Computed properties of LaY5AsP5 (P1)

This crystal was derived from LaY5As6 (C2/m) by replacing 83.3% of the As by P in an ordered pattern.

Method
We optimised the atoms and lattice with plane-wave r2SCAN in VASP. For comparison we relaxed it with PBEsol (Quantum ESPRESSO) and the machine-learned potential PET-MAD-S 1.6.

Computing times, on virtual CPUs of a shared Intel Xeon server
Method | k-points | One run
r2SCAN (VASP) | 6×6×5 | not given
PBEsol (Quantum ESPRESSO) | 6×6×5 | 4.4 min on 16 CPUs
PET-MAD-S 1.6 | n/a | under 1 s on 1 CPU
One run is the wall time to compute the 12-atom cell from scratch, at fixed geometry with those k-points, plus any analysis of its bands, orbitals and charges, which differs between methods.

The formation energy's elemental references include orthorhombic P. The density of states is a broadened average over interpolated bands, and can be 20% or more from the value at the Fermi level itself. The k-mesh alone can make changes of about 3% in the density of states, so its trend here is hardly resolved.

Properties
Method | Formation energy (eV/atom) | Volume per atom (Å³) | Bulk modulus (GPa) | Density of states within 0.4 eV of E_F (states/eV per atom)
r2SCAN | −1.856 | 24.04 | n/a | 0.08
PBEsol | −1.637 | 23.04 | n/a | 0.14
PET-MAD-S 1.6 | −1.855 | 24.03 | 79 | n/a

It has no band gap in r2SCAN, and the states at the Fermi level are mainly Y d and P p.

Stability
At 0 K, PET-MAD-S 1.6 finds no imaginary vibration at the zone centre.

Structure
The crystal is triclinic (P1). Its primitive cell in extended XYZ format, in Å:
12
Lattice="-1.179 3.3327 -6.1226 -1.1813 3.3317 6.1225 7.0692 0.0026 -0.0013" pbc="T T T"
P 4.669 1.71 -0.009
P 0.042 4.959 -0.001
P 3.513 4.965 -2.089
P 1.197 1.702 2.085
P 3.51 4.963 2.094
As 1.199 1.703 -2.087
Y 2.361 3.348 0.025
Y 5.867 3.354 -2.045
Y 5.88 3.317 2.023
Y 2.364 3.354 -4.12
Y 2.374 3.31 4.093
La 4.703 6.651 0.02